Relaxed structures: YNi2B2C

In YNi2B2C, every Ni atom was replaced by Li, Pd or Ag. Each began in the structure of YNi2B2C, and the atoms and the lattice relaxed within its symmetry.

YLi2B2C (I4/mmm), relaxed in PW91 (SIESTA):
{"group": "I4/mmm", "cell": {"a": 3.561, "c": 12.228}, "sites": [["B", "4e", 0, 0, 0.12], ["C", "2a", 0, 0, 0], ["Li", "4d", 0, 0.5, 0.25], ["Y", "2b", 0, 0, 0.5]]}

YPd2B2C (I4/mmm), relaxed in PBEsol (VASP):
{"group": "I4/mmm", "cell": {"a": 3.728, "c": 10.704}, "sites": [["B", "4e", 0, 0, 0.1378], ["C", "2a", 0, 0, 0], ["Pd", "4d", 0, 0.5, 0.25], ["Y", "2b", 0, 0, 0.5]]}

YPd2B2C (I4/mmm), relaxed in PW91 (SIESTA):
{"group": "I4/mmm", "cell": {"a": 3.781, "c": 10.806}, "sites": [["B", "4e", 0, 0, 0.138], ["C", "2a", 0, 0, 0], ["Pd", "4d", 0, 0.5, 0.25], ["Y", "2b", 0, 0, 0.5]]}

YAg2B2C (I4/mmm), relaxed in PBE (GPAW):
{"group": "I4/mmm", "cell": {"a": 3.783, "c": 11.61}, "sites": [["Ag", "4d", 0, 0.5, 0.25], ["B", "4e", 0, 0, 0.1247], ["C", "2a", 0, 0, 0], ["Y", "2b", 0, 0, 0.5]]}

YAg2B2C (I4/mmm), relaxed in PW91 (SIESTA):
{"group": "I4/mmm", "cell": {"a": 3.789, "c": 11.67}, "sites": [["Ag", "4d", 0, 0.5, 0.25], ["B", "4e", 0, 0, 0.1258], ["C", "2a", 0, 0, 0], ["Y", "2b", 0, 0, 0.5]]}

YPd2B2C (I4/mmm), held on the lattice of YNi2B2C, relaxed in PBEsol (VASP):
{"group": "I4/mmm", "cell": {"a": 3.507, "c": 10.3}, "sites": [["B", "4e", 0, 0, 0.1381], ["C", "2a", 0, 0, 0], ["Pd", "4d", 0, 0.5, 0.25], ["Y", "2b", 0, 0, 0.5]]}

YPd2B2C (I4/mmm), held on the lattice of YNi2B2C, relaxed in PW91 (SIESTA):
{"group": "I4/mmm", "cell": {"a": 3.532, "c": 10.467}, "sites": [["B", "4e", 0, 0, 0.1376], ["C", "2a", 0, 0, 0], ["Pd", "4d", 0, 0.5, 0.25], ["Y", "2b", 0, 0, 0.5]]}
